Relaxed structures: Fe3O4

In Fe3O4, one Fe atom in 12 (4-fold site) was replaced by Li, Sn or Bi. All runs used one cell of 28 atoms, in which the atoms and the lattice relaxed.

Li substituting for Fe (4-fold site) in Fe3O4 (I41/amd), 1 in 12, spin-polarized, relaxed in r2SCAN:
{"group": "P-4m2", "cell": {"a": 5.966, "c": 8.446}, "sites": [["Fe", "1c", 0.5, 0.5, 0.5], ["Fe", "2g", 0, 0.5, 0.7519], ["Fe", "4j", 0, 0.248, 0.3699], ["Fe", "4k", 0.242, 0.5, 0.1235], ["Li", "1a", 0, 0, 0], ["O", "4j", 0, 0.239, 0.6166], ["O", "4j", 0, 0.2716, 0.1375], ["O", "4k", 0.2382, 0.5, 0.3696], ["O", "4k", 0.2659, 0.5, 0.8815]]}

Li substituting for Fe (4-fold site) in Fe3O4 (I41/amd), 1 in 12, spin-polarized, relaxed in PBEsol (doubtful):
{"group": "P-4m2", "cell": {"a": 5.681, "c": 8.016}, "sites": [["Fe", "1c", 0.5, 0.5, 0.5], ["Fe", "2g", 0, 0.5, 0.753], ["Fe", "4j", 0, 0.2488, 0.3739], ["Fe", "4k", 0.2455, 0.5, 0.1257], ["Li", "1a", 0, 0, 0], ["O", "4j", 0, 0.2271, 0.6156], ["O", "4j", 0, 0.2761, 0.1401], ["O", "4k", 0.2258, 0.5, 0.3656], ["O", "4k", 0.2732, 0.5, 0.8873]]}

Sn substituting for Fe (4-fold site) in Fe3O4 (I41/amd), 1 in 12, spin-polarized, relaxed in r2SCAN:
{"group": "C2", "cell": {"a": 8.501, "b": 8.498, "c": 8.49, "beta": 90.09}, "sites": [["Fe", "2b", 0, 0.0029, 0.5], ["Fe", "4c", 0.1181, 0.8843, 0.8696], ["Fe", "4c", 0.1187, 0.121, 0.1313], ["Fe", "4c", 0.1238, 0.6271, 0.617], ["Fe", "4c", 0.1258, 0.3775, 0.3818], ["Fe", "4c", 0.2495, 0.2525, 0.7498], ["O", "4c", 0.1168, 0.385, 0.6227], ["O", "4c", 0.1183, 0.6204, 0.3766], ["O", "4c", 0.1219, 0.1249, 0.8857], ["O", "4c", 0.1225, 0.8806, 0.1145], ["O", "4c", 0.132, 0.8704, 0.6306], ["O", "4c", 0.132, 0.134, 0.3698], ["O", "4c", 0.1339, 0.6367, 0.8649], ["O", "4c", 0.1341, 0.3686, 0.135], ["Sn", "2a", 0, 0.5028, 0]]}

Sn substituting for Fe (4-fold site) in Fe3O4 (I41/amd), 1 in 12, spin-polarized, relaxed in PBEsol (doubtful: the cells may be in different spin or electronic states, so their differences needn't come from the stated change):
{"group": "C2", "cell": {"a": 8.457, "b": 8.457, "c": 8.471, "beta": 90.0}, "sites": [["Fe", "2a", 0, 0.7508, 0], ["Fe", "4c", 0.1188, 0.8697, 0.629], ["Fe", "4c", 0.1188, 0.6321, 0.371], ["Fe", "4c", 0.1257, 0.3766, 0.1177], ["Fe", "4c", 0.1258, 0.1251, 0.8822], ["Fe", "4c", 0.25, 0.0009, 0.2476], ["O", "4c", 0.1167, 0.3676, 0.877], ["O", "4c", 0.1167, 0.1342, 0.123], ["O", "4c", 0.1221, 0.6287, 0.6161], ["O", "4c", 0.1222, 0.873, 0.3839], ["O", "4c", 0.1318, 0.8827, 0.8703], ["O", "4c", 0.1319, 0.619, 0.1298], ["O", "4c", 0.1354, 0.1155, 0.6359], ["O", "4c", 0.1355, 0.3864, 0.3641], ["Sn", "2b", 0, 0.251, 0.5]]}

Bi substituting for Fe (4-fold site) in Fe3O4 (I41/amd), 1 in 12, spin-polarized, relaxed in r2SCAN:
{"group": "P-4m2", "cell": {"a": 6.069, "c": 8.561}, "sites": [["Bi", "1a", 0, 0, 0], ["Fe", "1c", 0.5, 0.5, 0.5], ["Fe", "2g", 0, 0.5, 0.7475], ["Fe", "4j", 0, 0.2563, 0.3834], ["Fe", "4k", 0.2627, 0.5, 0.133], ["O", "4j", 0, 0.2351, 0.6205], ["O", "4j", 0, 0.2884, 0.1516], ["O", "4k", 0.2409, 0.5, 0.3733], ["O", "4k", 0.2562, 0.5, 0.8847]]}

Bi substituting for Fe (4-fold site) in Fe3O4 (I41/amd), 1 in 12, spin-polarized, relaxed in PBEsol (doubtful):
{"group": "P-4m2", "cell": {"a": 5.843, "c": 8.412}, "sites": [["Bi", "1a", 0, 0, 0], ["Fe", "1c", 0.5, 0.5, 0.5], ["Fe", "2g", 0, 0.5, 0.7393], ["Fe", "4j", 0, 0.2508, 0.3901], ["Fe", "4k", 0.2719, 0.5, 0.1452], ["O", "4j", 0, 0.2177, 0.6164], ["O", "4j", 0, 0.2917, 0.1671], ["O", "4k", 0.2112, 0.5, 0.3968], ["O", "4k", 0.2552, 0.5, 0.8799]]}
